Relaxed structures: Ti2Sn2SSe7

Sheets with different numbers of (100) layers were taken from layered Ti2Sn2SSe7, stacked as in the bulk. Indices refer to the conventional cell of the ordered crystal (Cm). Each sheet stands free in vacuum, and its atoms and in-plane lattice relaxed.

Ti2Sn2SSe7 (Cm), relaxed in rVV10:
{"group": "Cm", "cell": {"a": 11.866, "b": 7.447, "c": 6.715, "beta": 90.63}, "sites": [["S", "2a", 0.3667, 0.5, 0.1522], ["Se", "2a", 0.1211, 0.5, 0.8499], ["Se", "2a", 0.1257, 0, 0.8513], ["Se", "2a", 0.3796, 0, 0.1538], ["Se", "4b", 0.1174, 0.2453, 0.3021], ["Se", "4b", 0.3831, 0.2547, 0.6868], ["Sn", "2a", 0.2422, 0.5, 0.5004], ["Sn", "2a", 0.2479, 0, 0.508], ["Ti", "4b", 0.258, 0.2594, 0.0034]]}

A sheet of Ti2Sn2SSe7 (Cm), 1 layer, relaxed in r2SCAN+D3(BJ):
12
Lattice="6.5271 0 0 0 7.2422 0 0 0 16.1528" pbc="T T F"
Se 4.533 1.798 6.511
Se 4.533 5.444 6.511
Se 1.006 0 6.581
Se 1.017 3.621 6.552
Sn 3.259 0 8.029
Sn 3.277 3.621 7.999
Ti 0.015 1.847 8.177
Ti 0.015 5.396 8.177
S 5.54 3.621 9.445
Se 5.538 0 9.623
Se 2.14 1.832 9.638
Se 2.14 5.41 9.638

A sheet of Ti2Sn2SSe7 (Cm), 1 layer, relaxed in rVV10:
12
Lattice="6.6629 0 0 0 7.3326 0 0 0 16.1528" pbc="T T F"
Se 4.74 1.814 6.465
Se 0.966 3.666 6.524
Se 4.74 5.519 6.465
Se 0.971 0 6.568
Sn 3.301 0 7.949
Sn 3.304 3.666 7.882
Ti 0.002 1.878 8.282
Ti 0.002 5.454 8.282
S 5.658 3.666 9.5
Se 2.186 1.862 9.642
Se 2.186 5.47 9.642
Se 5.645 0 9.679

A sheet of Ti2Sn2SSe7 (Cm), 2 layers, relaxed in r2SCAN+D3(BJ):
24
Lattice="6.5243 0.0001 0 0.0001 7.2565 0 0 0 22.0835" pbc="T T F"
Se 4.558 1.805 6.425
Se 4.558 5.45 6.425
Se 1.027 3.628 6.464
Se 1.012 7.255 6.487
Sn 3.29 3.627 7.892
Sn 3.264 7.256 7.905
Ti 0.048 1.853 8.106
Ti 0.045 5.403 8.11
S 5.563 3.626 9.362
Se 5.555 -0.001 9.52
Se 2.176 1.831 9.541
Se 2.176 5.424 9.541
Se 4.546 1.834 12.537
Se 4.545 5.423 12.54
Se 1.071 0.001 12.581
Se 1.053 3.629 12.606
Sn 3.335 0 14.055
Sn 3.309 3.629 14.092
Ti 0.046 1.782 14.159
Ti 0.054 5.48 14.157
S 5.588 0.001 15.455
Se 5.597 3.629 15.643
Se 2.171 1.791 15.662
Se 2.17 5.466 15.666

A sheet of Ti2Sn2SSe7 (Cm), 2 layers, relaxed in rVV10:
24
Lattice="6.6803 0 0 0 7.3394 0 0 0 22.0835" pbc="T T F"
Se 4.777 1.82 6.375
Se 1.003 3.67 6.418
Se 4.777 5.52 6.374
Se 1.002 0 6.458
Sn 3.326 0 7.834
Sn 3.336 3.67 7.786
Ti 0.045 1.885 8.176
Ti 0.043 5.454 8.177
S 5.725 3.67 9.402
Se 2.229 1.86 9.548
Se 2.229 5.48 9.548
Se 5.7 0 9.555
Se 4.755 1.866 12.506
Se 4.755 5.472 12.506
Se 1.027 3.668 12.598
Se 1.028 7.338 12.561
Sn 3.359 0 13.948
Sn 3.341 3.669 14.022
Ti 0.027 1.792 14.277
Ti 0.027 5.551 14.277
S 5.711 -0.001 15.516
Se 2.208 1.802 15.682
Se 5.716 3.669 15.708
Se 2.207 5.537 15.682
